Relaxed structures: ZnRe2O8

Sheets with different numbers of (0001) layers were taken from layered ZnRe2O8, stacked as in the bulk. Each sheet stands free in vacuum, and its atoms and in-plane lattice relaxed.

ZnRe2O8 (P-3m1), relaxed in r2SCAN+D3(BJ) (VASP) (doubtful: the pseudopotential, basis or grid may have caused an error):
{"group": "P-3m1", "cell": {"a": 5.733, "c": 6.056}, "sites": [["O", "2d", "1/3", "2/3", 0.5738], ["O", "6i", 0.1677, 0.3354, 0.1952], ["Re", "2d", "1/3", "2/3", 0.2892], ["Zn", "1a", 0, 0, 0]]}

ZnRe2O8 (P-3m1), relaxed in rev-vdW-DF2 (VASP) (doubtful: the pseudopotential, basis or grid may have caused an error):
{"group": "P-3m1", "cell": {"a": 5.788, "c": 6.122}, "sites": [["O", "2d", "1/3", "2/3", 0.5719], ["O", "6i", 0.1678, 0.3356, 0.1947], ["Re", "2d", "1/3", "2/3", 0.2881], ["Zn", "1a", 0, 0, 0]]}

A sheet of ZnRe2O8 (P-3m1), 1 layer, unstable to distortion according to a learned potential, relaxed in r2SCAN+D3(BJ) (VASP):
11
Lattice="5.7427 0 0 -2.8714 4.9734 0 0 0 20.0011" pbc="T T F"
O 0 3.316 6.525
Re 0 3.316 8.231
O 0 1.665 8.803
O -1.43 4.141 8.803
O 1.43 4.141 8.803
Zn 0 0 10.001
O 1.442 0.832 11.198
O 4.301 0.832 11.198
O 2.871 3.309 11.198
Re 2.871 1.658 11.771
O 2.871 1.658 13.477

A sheet of ZnRe2O8 (P-3m1), 1 layer, unstable to distortion according to a learned potential, relaxed in rev-vdW-DF2 (VASP):
11
Lattice="5.7882 0 0 -2.8941 5.0128 0 0 0 20.0011" pbc="T T F"
O 0 3.342 6.495
Re 0 3.342 8.216
O 0 1.678 8.792
O -1.441 4.174 8.792
O 1.441 4.174 8.792
Zn 0 0 10.001
O 1.453 0.839 11.209
O 4.335 0.839 11.209
O 2.894 3.335 11.209
Re 2.894 1.671 11.785
O 2.894 1.671 13.506

A sheet of ZnRe2O8 (P-3m1), 2 layers, relaxed in rev-vdW-DF2 (VASP):
22
Lattice="5.7807 0 0 -2.8904 5.0063 0 0 0 26.1204" pbc="T T F"
O 0 3.338 6.427
Re 0 3.338 8.148
O 0 1.673 8.721
O -1.442 4.17 8.721
O 1.442 4.17 8.721
Zn 0 0 9.925
O 1.456 0.84 11.132
O 4.325 0.84 11.132
O 2.89 3.326 11.132
Re 2.89 1.669 11.713
O 0 3.338 12.671
O 2.89 1.669 13.449
Re 0 3.338 14.408
O 0 1.681 14.989
O -1.435 4.166 14.989
O 1.435 4.166 14.989
Zn 0 0 16.196
O 1.449 0.836 17.4
O 4.332 0.836 17.4
O 2.89 3.334 17.4
Re 2.89 1.669 17.973
O 2.89 1.669 19.693
